Crystal record: BeCdPo2 (Pmn21)

BeCdPo2 was built from BeCdSe2 (Pmn21) by replacing Se by Po.

Method
The geometry is from HSE06 (our DFT code, 600 eV cutoff) under symmetry constraints. Values from r2SCAN (our DFT code) and the hybrid HISS+SOC (our DFT code) follow a separate relaxation.

Computing times, on virtual CPUs of a shared AMD EPYC server
Method | k-points | One run
HSE06 (our DFT code) | 6×3×4 | 2 min on 6 CPUs
r2SCAN (our DFT code) | 7×4×5 | 3.2 min on 1 CPU
M11-L (VASP) | 7×4×5 | not given
HISS+SOC (our DFT code) | 4×2×3 | 4.8 min on 12 CPUs
One run is the wall time to compute the 8-atom cell from scratch, at fixed geometry with those k-points, plus any analysis of its bands, orbitals and charges, which differs between methods. Semilocal runs correct the energies, forces and stresses of HSE06 (our DFT code) and HISS+SOC (our DFT code) for a coarse k-mesh, and a single run's time leaves them out.

Spin-orbit coupling splits the 6p bands of Po by 2 eV or more, so the gaps, masses and densities of states of a method without it are rough. HISS is a doubly range-separated hybrid on PBE, with exact exchange only at middle range.

Structure
The crystal is orthorhombic (Pmn21). Its primitive cell in fractional coordinates:
a, b, c = 4.397, 8.965, 6.287 Å; α, β, γ = 90°, 90°, 90°
Be 0 0.6098 0.9997
Be 0.5 0.3902 0.4997
Po 0 0.403 0.7223
Po 0.5 0.597 0.2223
Po 0 0.8532 0.8004
Po 0.5 0.1468 0.3004
Cd 0 0.1462 0.0041
Cd 0.5 0.8538 0.5041

Be has 4 Po at 2.52 to 2.61 Å; Cd has 4 Po at 2.88 to 2.92 Å.

Stability
At 0 K, HSE06 finds no imaginary vibration at the zone centre.

Properties
Band gap (eV): HSE06 gives 0.85, r2SCAN gives 0.61, HISS+SOC gives 0.37
Formation energy (eV/atom): HSE06 gives −0.260, r2SCAN gives −0.214
Volume per atom (Å³): HSE06 gives 30.98, r2SCAN gives 31.22, HISS+SOC gives 30.92
Harmonic-mean electron mass (m_e): r2SCAN gives 0.052, HISS+SOC gives 0.036
Harmonic-mean hole mass (m_e): HISS+SOC gives 0.06

M11-L typically makes a semiconductor's gap 0.6 eV too narrow. M11-L in the program VASP disagrees on the band gap, giving 1.79 eV. PBEsol in our DFT code disagrees on the formation energy, giving −0.069 eV/atom.